Pb4SSe2Te (P2/m)

The starting structure is a calculated one from the Alexandria database (agm004820544).

How was it computed?
We optimised the atoms and lattice with plane-wave r2SCAN in our DFT code, keeping the symmetry. We then ran the hybrid HSE06 (VASP) on the result. For comparison we relaxed it with PBEsol (our DFT code) and the machine-learned potential SevenNet-0.

Computing times, on virtual CPUs of a shared AMD EPYC server
Method | k-points | One run
r2SCAN (our DFT code) | 4×6×4 | 55 s on 1 CPU
PBEsol (our DFT code) | 4×6×4 | 40 s on 1 CPU
r2SCAN+rVV10 (our DFT code) | 4×6×4 | 38 s on 1 CPU
SCAN+rVV10 (VASP) | 4×6×4 | not given
HSE06 (VASP) | 2×3×2 | not given
M06-SX (VASP) | 2×3×2 | not given
SevenNet-0 | n/a | under 1 s on 1 CPU
One run is the wall time to compute the 8-atom cell from scratch, at fixed geometry with those k-points, plus any analysis of its bands, orbitals and charges, which differs between methods.

Spin-orbit coupling is left out of the properties listed below, though the crystal holds Pb and Te. The formation energy's elemental references include the S8 molecule.

What does the calculation predict?
Property | r2SCAN | HSE06 | PBEsol | SevenNet-0
Band gap (eV) | 0.48 | 0.63 | 0.00 | n/a
Formation energy (eV/atom) | −0.613 | n/a | −0.477 | −0.512
Volume per atom (Å³) | 30.14 | n/a | 29.00 | 30.71
Bulk modulus (GPa) | n/a | n/a | 52 | 42
Shear modulus (GPa) | n/a | n/a | 29 | 19
Debye temperature from elasticity (K) | n/a | n/a | 203 | 164
Highest TO phonon at Γ (cm⁻¹) | 164 | n/a | 164 | 151

In r2SCAN the valence edge is mainly Se p, Te p and Pb s; the conduction edge is mainly Pb p.

What is known of its stability?
The polar vibrations of monochalcogenides of Ge, Sn or Pb are sensitive to the pseudopotential, the basis and, with a narrow gap or none, the k-mesh. Under one functional, two programs can differ on them by tens of cm⁻¹, and even on whether the cell is stable, so a difference between methods needn't come from the functional. At 0 K, r2SCAN finds it unstable, with imaginary vibration at the zone centre (down to 49i cm⁻¹).

Where are the atoms?
The crystal is monoclinic (P2/m). Its primitive cell in POSCAR format:
Pb4SSe2Te
1.0
7.6236 0 0.0009
0 4.4017 0
-2.5437 0 7.1846
S Se Te Pb
1 2 1 4
Direct
0 0.5 0.5
0.5 0.5 0
0.5 0 0.5
0 0 0
0.2491 0 0.7392
0.7509 0 0.2608
0.2568 0.5 0.2647
0.7432 0.5 0.7353